Relaxed structures: Al2SeS

One point defect at a time was put into Al2SeS: Al-on-Se antisite; Al vacancy (next to 1 Al and 3 Se). The perfect cell has 32 atoms. Its lattice was held, and the atoms relaxed.

A neutral Al vacancy (next to 1 Al and 3 Se) in Al2SeS (P-6m2), 32-atom cell, spin-polarized, relaxed in PBE+D3(BJ) (VASP):
{"group": "P3m1", "cell": {"a": 7.272, "c": 15.986}, "sites": [["Al", "1a", 0, 0, 0.0022], ["Al", "1b", "1/3", "2/3", 0.4225], ["Al", "1b", "1/3", "2/3", 0.5831], ["Al", "3d", 0.3322, 0.1661, 0.5837], ["Al", "3d", 0.3323, 0.1662, 0.422], ["Al", "3d", 0.5104, 0.0208, 0.9222], ["Al", "3d", 0.5104, 0.0208, 0.0825], ["S", "1a", 0, 0, 0.3567], ["S", "1a", 0, 0, 0.6491], ["S", "3d", 0.0008, 0.5004, 0.3579], ["S", "3d", 0.0009, 0.5004, 0.6477], ["Se", "1c", "2/3", "1/3", 0.1715], ["Se", "1c", "2/3", "1/3", 0.8332], ["Se", "3d", 0.1484, 0.2968, 0.1249], ["Se", "3d", 0.1485, 0.2969, 0.8797]]}
